Orthorhombic Ba4Mg3ZnGe4 from first principles

This crystal was built from BaZnGe (P63/mmc) by replacing 75% of the Zn by Mg in an ordered pattern.

Method
We optimised the atoms and lattice with plane-wave r2SCAN in our DFT code, keeping the symmetry. For comparison we relaxed it with PBEsol (our DFT code) and the machine-learned potential SevenNet-0.

Computing times, on virtual CPUs of a shared AMD EPYC server
Method | k-points | One run
r2SCAN (our DFT code) | 7×7×7 | 2.6 min on 2 CPUs
r2SCAN (VASP) | 7×7×7 | not given
PBEsol (our DFT code) | 7×7×7 | 2.6 min on 1 CPU
r2SCAN+D3(BJ)-ATM (our DFT code) | 7×7×7 | 1.6 min on 2 CPUs
HSE06 (our DFT code) | 7×7×7 | 88 s on 16 CPUs
HSEsol (our DFT code) | 7×7×7 | 90 s on 16 CPUs
SevenNet-0 | n/a | under 1 s on 1 CPU
One run is the wall time to compute the 12-atom cell from scratch, at fixed geometry with those k-points, plus any analysis of its bands, orbitals and charges, which differs between methods.

The density of states is a broadened average over interpolated bands, and can be 20% or more from the value at the Fermi level itself.

Structure
data_Ba4Mg3ZnGe4
_symmetry_space_group_name_H-M 'Imm2'
_symmetry_Int_Tables_number 44
_cell_length_a 4.655
_cell_length_b 19.262
_cell_length_c 8.065
_cell_angle_alpha 90
_cell_angle_beta 90
_cell_angle_gamma 90
loop_
_atom_site_label
_atom_site_fract_x
_atom_site_fract_y
_atom_site_fract_z
Zn1 0 0 0.6643
Mg1 0.5 0 0.1699
Mg2 0 0.247 0.3329
Ge1 0 0.2536 0.6662
Ge2 0 0 0.3422
Ge3 0 0.5 0.3277
Ba1 0 0.3776 0.0069
Ba2 0 0.125 0.9919

Stability
At 0 K, SevenNet-0 finds a vibration that is very soft or unstable. Its r2SCAN energy of mixing from BaZnGe and BaMgGe in the P63/mmc structure is +11 meV/atom.

Properties
Method | Formation energy (eV/atom) | Volume per atom (Å³) | Density of states within 0.4 eV of E_F (states/eV per atom)
r2SCAN | −0.553 | 30.13 | 0.19
PBEsol | −0.475 | 28.91 | 0.30
SevenNet-0 | −0.504 | 30.90 | n/a

It has no band gap in r2SCAN, and the states at the Fermi level are mainly Ba d and Ge p.